Crystal record: Na2VP2O8 (P4bm)

The starting structure is Materials Project mp-19329.

Method
VASP relaxed the atoms and the lattice in PBE+U, with PBE PAW potentials (O, Na_pv, P, V_pv), a 520 eV cutoff, Gaussian smearing of 0.05 eV, U = 3.25 eV on V d and 3×3×5 k-points along the computed cell's own vectors. r2SCAN was run once at that geometry, with no U, from the same starting spins. The spins are collinear and spin–orbit coupling is left out, so no moment has an orbital part. An atom's moment is the part within a sphere round it, so the atoms' moments needn't add up to the cell's. In a test, such moments on V to Ni lay typically 0.2 to 0.4 μB from measured ordered moments. In a test, a search of spin orders like the one below ended with antiparallel spins for three in four known antiferromagnets, and with parallel ones for seven in eight ferromagnets.

Computing times, on virtual CPUs of a shared server
Method | k-points | Work | Runs | Total CPU time
PBE+U (VASP) | 3×3×5 | 1 cell of 26 atoms, relaxed | 3 | 37 min
r2SCAN (VASP) | 3×3×5 | 1 cell of 26 atoms, fixed geometry | 1 | 38 min
A total includes any relaxation, mostly from another method's geometry, and further runs for band edges, spin states, other properties or references, whose cells and meshes can differ.

The PBE+U formation energy is against the pure elements, each relaxed by the same method but with no U on V. It includes the fitted corrections of Wang et al. (2021) that the Materials Project uses: −0.687 eV for each O and −1.700 eV for each V. In a test on known compounds, such values lay typically 0.05 eV per atom from measured enthalpies, and over 0.18 in one case of ten. It doesn't show whether the crystal is stable against other compounds.

Results
Net spin moment of the 26-atom cell: PBE+U gives 2.00 μB, r2SCAN gives 2.00 μB
Formation energy: PBE+U gives −2.606 eV/atom
Volume: PBE+U gives 13.48 Å³ per atom

In PBE+U the state given has parallel spins, and a gap at the computed k-points. Its spins started with sizes of 3 μB on V. The crystal was first relaxed from a start with parallel spins, and one other pattern of signs was then tried at that geometry. The first state is the one given. The other had antiparallel spins that cancel, and lay within 1 meV per atom of V of it, above or below. So small a difference leaves the true order open. The relaxation kept the symmetry of the atoms and their starting spins. Any distortions of under 0.02 Å were then averaged out.

Structure
The crystal is tetragonal, P4bm (No. 100), with a = 8.352 Å, c = 5.023 Å. These and the sites are of the conventional cell, and the computed one has 26 atoms.

Element | Site | Position | Spin moment in PBE+U (μB) | Spin moment in r2SCAN (μB)
O | 2b | 0, 1/2, 0.8552 | 0.00 | 0.00
O | 8d | 0.2139, 0.0767, 0.8382 | 0.00 | 0.01
O | 2a | 0, 0, 0.2835 | −0.12 | −0.14
O | 4c | 0.3711, 0.1289, 0.2734 | 0.00 | 0.00
Na | 4c | 0.1769, 0.3231, 0.5106 | 0.00 | 0.00
P | 4c | 0.3710, 0.1290, 0.9745 | 0.00 | 0.00
V | 2a | 0, 0, 0.9585 | 1.06 | 1.05